Relaxed structures: Y2AuAg3

In Y2AuAg3, every Ag atom was replaced by Zn, Pd or Pt. Each began in the structure of Y2AuAg3, and the atoms and the lattice relaxed within its symmetry.

Y2AuAg3 (P4mm), relaxed in PBEsol (our DFT code):
{"group": "P4mm", "cell": {"a": 3.682, "c": 9.041}, "sites": [["Ag", "1a", 0, 0, 0.326], ["Ag", "1a", 0, 0, 0.6654], ["Ag", "1b", 0.5, 0.5, 0.82], ["Au", "1b", 0.5, 0.5, 0.1577], ["Y", "1a", 0, 0, 0.9994], ["Y", "1b", 0.5, 0.5, 0.4909]]}

Y2AuAg3 (P4mm), relaxed in vdW-DF-cx (VASP):
{"group": "P4mm", "cell": {"a": 3.685, "c": 9.058}, "sites": [["Ag", "1a", 0, 0, 0.3265], ["Ag", "1a", 0, 0, 0.6651], ["Ag", "1b", 0.5, 0.5, 0.8201], ["Au", "1b", 0.5, 0.5, 0.1575], ["Y", "1a", 0, 0, 0.9993], ["Y", "1b", 0.5, 0.5, 0.4909]]}

Y2AuAg3 (P4mm), relaxed in TM (VASP):
{"group": "P4mm", "cell": {"a": 3.678, "c": 9.154}, "sites": [["Ag", "1a", 0, 0, 0.3237], ["Ag", "1a", 0, 0, 0.6668], ["Ag", "1b", 0.5, 0.5, 0.8194], ["Au", "1b", 0.5, 0.5, 0.1594], ["Y", "1a", 0, 0, 0.999], ["Y", "1b", 0.5, 0.5, 0.4911]]}

Y2AuAg3 (P4mm), relaxed in HSE06 (our DFT code):
{"group": "P4mm", "cell": {"a": 3.735, "c": 9.183}, "sites": [["Ag", "1a", 0, 0, 0.326], ["Ag", "1a", 0, 0, 0.6649], ["Ag", "1b", 0.5, 0.5, 0.821], ["Au", "1b", 0.5, 0.5, 0.1565], ["Y", "1a", 0, 0, 0.0001], ["Y", "1b", 0.5, 0.5, 0.4908]]}

Y2AuAg3 (P4mm), relaxed in HSE12 (our DFT code):
{"group": "P4mm", "cell": {"a": 3.733, "c": 9.186}, "sites": [["Ag", "1a", 0, 0, 0.3256], ["Ag", "1a", 0, 0, 0.6651], ["Ag", "1b", 0.5, 0.5, 0.821], ["Au", "1b", 0.5, 0.5, 0.1567], ["Y", "1a", 0, 0, 0], ["Y", "1b", 0.5, 0.5, 0.491]]}

Y2AuZn3 (P4mm), relaxed in r2SCAN (our DFT code):
{"group": "P4mm", "cell": {"a": 3.342, "c": 10.707}, "sites": [["Au", "1b", 0.5, 0.5, 0.1768], ["Y", "1a", 0, 0, 0.0005], ["Y", "1b", 0.5, 0.5, 0.4891], ["Zn", "1a", 0, 0, 0.3071], ["Zn", "1a", 0, 0, 0.6829], ["Zn", "1b", 0.5, 0.5, 0.8031]]}

Y2AuZn3 (P4mm), relaxed in HSE06 (our DFT code):
{"group": "P4mm", "cell": {"a": 3.403, "c": 10.613}, "sites": [["Au", "1b", 0.5, 0.5, 0.1765], ["Y", "1a", 0, 0, 0.0008], ["Y", "1b", 0.5, 0.5, 0.4895], ["Zn", "1a", 0, 0, 0.3066], ["Zn", "1a", 0, 0, 0.6825], ["Zn", "1b", 0.5, 0.5, 0.8035]]}

Y2AuZn3 (P4mm), relaxed in HSE12 (our DFT code):
{"group": "P4mm", "cell": {"a": 3.397, "c": 10.64}, "sites": [["Au", "1b", 0.5, 0.5, 0.1768], ["Y", "1a", 0, 0, 0.0006], ["Y", "1b", 0.5, 0.5, 0.4898], ["Zn", "1a", 0, 0, 0.3063], ["Zn", "1a", 0, 0, 0.6829], ["Zn", "1b", 0.5, 0.5, 0.803]]}

Y2AuPd3 (P4mm), relaxed in TM (VASP):
{"group": "P4mm", "cell": {"a": 3.577, "c": 8.984}, "sites": [["Au", "1b", 0.5, 0.5, 0.1632], ["Pd", "1a", 0, 0, 0.3252], ["Pd", "1a", 0, 0, 0.6618], ["Pd", "1b", 0.5, 0.5, 0.8253], ["Y", "1a", 0, 0, 0.9865], ["Y", "1b", 0.5, 0.5, 0.4974]]}

Y2AuPd3 (P4mm), relaxed in HSE06 (our DFT code):
{"group": "P4mm", "cell": {"a": 3.623, "c": 8.98}, "sites": [["Au", "1b", 0.5, 0.5, 0.1618], ["Pd", "1a", 0, 0, 0.3265], ["Pd", "1a", 0, 0, 0.6588], ["Pd", "1b", 0.5, 0.5, 0.8289], ["Y", "1a", 0, 0, 0.9853], ["Y", "1b", 0.5, 0.5, 0.4981]]}

Y2AuPd3 (P4mm), relaxed in HSE12 (our DFT code):
{"group": "P4mm", "cell": {"a": 3.622, "c": 8.977}, "sites": [["Au", "1b", 0.5, 0.5, 0.1618], ["Pd", "1a", 0, 0, 0.3265], ["Pd", "1a", 0, 0, 0.6585], ["Pd", "1b", 0.5, 0.5, 0.8292], ["Y", "1a", 0, 0, 0.9852], ["Y", "1b", 0.5, 0.5, 0.4982]]}

Y2AuPt3 (P4mm), relaxed in vdW-DF-cx (VASP):
{"group": "P4mm", "cell": {"a": 3.595, "c": 8.906}, "sites": [["Au", "1b", 0.5, 0.5, 0.164], ["Pt", "1a", 0, 0, 0.3249], ["Pt", "1a", 0, 0, 0.6571], ["Pt", "1b", 0.5, 0.5, 0.8316], ["Y", "1a", 0, 0, 0.9839], ["Y", "1b", 0.5, 0.5, 0.4978]]}

Y2AuPt3 (P4mm), relaxed in r2SCAN (our DFT code):
{"group": "P4mm", "cell": {"a": 3.637, "c": 8.925}, "sites": [["Au", "1b", 0.5, 0.5, 0.1645], ["Pt", "1a", 0, 0, 0.3248], ["Pt", "1a", 0, 0, 0.6548], ["Pt", "1b", 0.5, 0.5, 0.8339], ["Y", "1a", 0, 0, 0.9828], ["Y", "1b", 0.5, 0.5, 0.4985]]}

Y2AuPt3 (P4mm), relaxed in TM (VASP):
{"group": "P4mm", "cell": {"a": 3.591, "c": 8.948}, "sites": [["Au", "1b", 0.5, 0.5, 0.1646], ["Pt", "1a", 0, 0, 0.3246], ["Pt", "1a", 0, 0, 0.6587], ["Pt", "1b", 0.5, 0.5, 0.8298], ["Y", "1a", 0, 0, 0.9842], ["Y", "1b", 0.5, 0.5, 0.4975]]}

Y2AuPt3 (P4mm), relaxed in HSE06 (our DFT code):
{"group": "P4mm", "cell": {"a": 3.627, "c": 8.948}, "sites": [["Au", "1b", 0.5, 0.5, 0.1646], ["Pt", "1a", 0, 0, 0.3242], ["Pt", "1a", 0, 0, 0.6559], ["Pt", "1b", 0.5, 0.5, 0.8339], ["Y", "1a", 0, 0, 0.9824], ["Y", "1b", 0.5, 0.5, 0.4984]]}

Y2AuPt3 (P4mm), relaxed in HSE12 (our DFT code):
{"group": "P4mm", "cell": {"a": 3.626, "c": 8.948}, "sites": [["Au", "1b", 0.5, 0.5, 0.1645], ["Pt", "1a", 0, 0, 0.3242], ["Pt", "1a", 0, 0, 0.6556], ["Pt", "1b", 0.5, 0.5, 0.8343], ["Y", "1a", 0, 0, 0.9824], ["Y", "1b", 0.5, 0.5, 0.4984]]}

Y2AuPt3 (P4mm), held on the lattice of Y2AuAg3, relaxed in PBEsol (our DFT code):
{"group": "P4mm", "cell": {"a": 3.681, "c": 9.041}, "sites": [["Au", "1b", 0.5, 0.5, 0.1653], ["Pt", "1a", 0, 0, 0.3251], ["Pt", "1a", 0, 0, 0.6544], ["Pt", "1b", 0.5, 0.5, 0.8342], ["Y", "1a", 0, 0, 0.9815], ["Y", "1b", 0.5, 0.5, 0.499]]}

Y2AuPt3 (P4mm), held on the lattice of Y2AuAg3, relaxed in r2SCAN (our DFT code):
{"group": "P4mm", "cell": {"a": 3.726, "c": 9.136}, "sites": [["Au", "1b", 0.5, 0.5, 0.1649], ["Pt", "1a", 0, 0, 0.3271], ["Pt", "1a", 0, 0, 0.6499], ["Pt", "1b", 0.5, 0.5, 0.838], ["Y", "1a", 0, 0, 0.9802], ["Y", "1b", 0.5, 0.5, 0.4994]]}

Y2AuPt3 (P4mm), held on the lattice of Y2AuAg3, relaxed in TM (VASP):
{"group": "P4mm", "cell": {"a": 3.678, "c": 9.155}, "sites": [["Au", "1b", 0.5, 0.5, 0.1651], ["Pt", "1a", 0, 0, 0.3256], ["Pt", "1a", 0, 0, 0.6565], ["Pt", "1b", 0.5, 0.5, 0.8318], ["Y", "1a", 0, 0, 0.9823], ["Y", "1b", 0.5, 0.5, 0.4982]]}

Y2AuPt3 (P4mm), held on the lattice of Y2AuAg3, relaxed in HSE06 (our DFT code):
{"group": "P4mm", "cell": {"a": 3.735, "c": 9.183}, "sites": [["Au", "1b", 0.5, 0.5, 0.1652], ["Pt", "1a", 0, 0, 0.3258], ["Pt", "1a", 0, 0, 0.6508], ["Pt", "1b", 0.5, 0.5, 0.8388], ["Y", "1a", 0, 0, 0.9796], ["Y", "1b", 0.5, 0.5, 0.4993]]}

Y2AuPt3 (P4mm), held on the lattice of Y2AuAg3, relaxed in HSE12 (our DFT code):
{"group": "P4mm", "cell": {"a": 3.733, "c": 9.187}, "sites": [["Au", "1b", 0.5, 0.5, 0.1651], ["Pt", "1a", 0, 0, 0.3257], ["Pt", "1a", 0, 0, 0.6507], ["Pt", "1b", 0.5, 0.5, 0.8391], ["Y", "1a", 0, 0, 0.9797], ["Y", "1b", 0.5, 0.5, 0.4991]]}
